Cu4In4SeS7 (Imm2)

Cu4In4SeS7 was built from CuInS2 (P-4m2) by replacing 12.5% of the S by Se in an ordered pattern.

Method
Structure relaxed by r2SCAN in the program VASP. Also run on that structure: the hybrid HSE06 (VASP). Relaxed separately: PBEsol (VASP).

Computing times, on virtual CPUs of a shared Intel Xeon server
Method | k-points | One run
r2SCAN (VASP) | 4×4×4 | not given
PBEsol (VASP) | 4×4×4 | not given
r2SCAN+D3(BJ) (GPAW) | 4×4×4 | 25 min on 8 CPUs
B3LYP (VASP) | 2×2×2 | not given
HSE06 (VASP) | 2×2×2 | not given
One run is the wall time to compute the 16-atom cell from scratch, at fixed geometry with those k-points, plus any analysis of its bands, orbitals and charges, which differs between methods.

The formation energy's elemental references include the S8 molecule. Optical values are for the mean permittivity over polarisations, from direct transitions, broadened by 0.1 eV or more, and lack excitons, local fields and phonons. They have a k-mesh of their own (6×6×6), which can leave them a few per cent off. For HSE06 they come from the transitions of r2SCAN, all moved by the difference between the direct gaps, which can jump by a few tenths of an eV where that gap changes its k-point or its bands. The onset of absorption is not the band gap. In tests on known crystals, it was typically 23% too low in PBEsol and 8% too low in r2SCAN, but 9% too high with the hybrid HSE06.

Structure
The crystal is orthorhombic (Imm2). Its primitive cell in POSCAR format:
Cu4In4SeS7
1.0
3.9565 3.9529 5.5266
-3.9565 3.9529 -5.5266
-3.9565 -3.9529 5.5266
Se S Cu In
1 7 4 4
Direct
0.3559 0.25 0.1059
0.3636 0.75 0.6136
0.8629 0.25 0.6129
0.8633 0.75 0.1133
0.3894 0.752 0.1415
0.3894 0.248 0.6374
0.8894 0.748 0.6374
0.8894 0.252 0.1415
0.9768 0.9848 0.992
0.0028 0.5002 0.5026
0.5024 0.9998 0.5026
0.5072 0.5152 0.992
0.5026 0.9976 0.0002
0.5026 0.5024 0.505
0.001 0.0003 0.5013
0.001 0.4997 0.0008

Stability
Its r2SCAN energy of mixing from CuInS2 and CuInSe2 in the P-4m2 structure is +3 meV/atom.

Properties
Property | Method and value
Band gap (eV) | r2SCAN gives 0.29, HSE06 gives 1.12, PBEsol gives 0.00
Formation energy (eV/atom) | r2SCAN gives −0.633, PBEsol gives −0.494
Volume per atom (Å³) | r2SCAN gives 21.61, PBEsol gives 21.18
Onset of strong absorption (10 per μm), in eV | r2SCAN gives 1.85, HSE06 gives 2.44

The r2SCAN gap is so narrow that the bands may be crossed or inverted. The hybrid B3LYP in the program VASP disagrees on the band gap, giving 1.43 eV.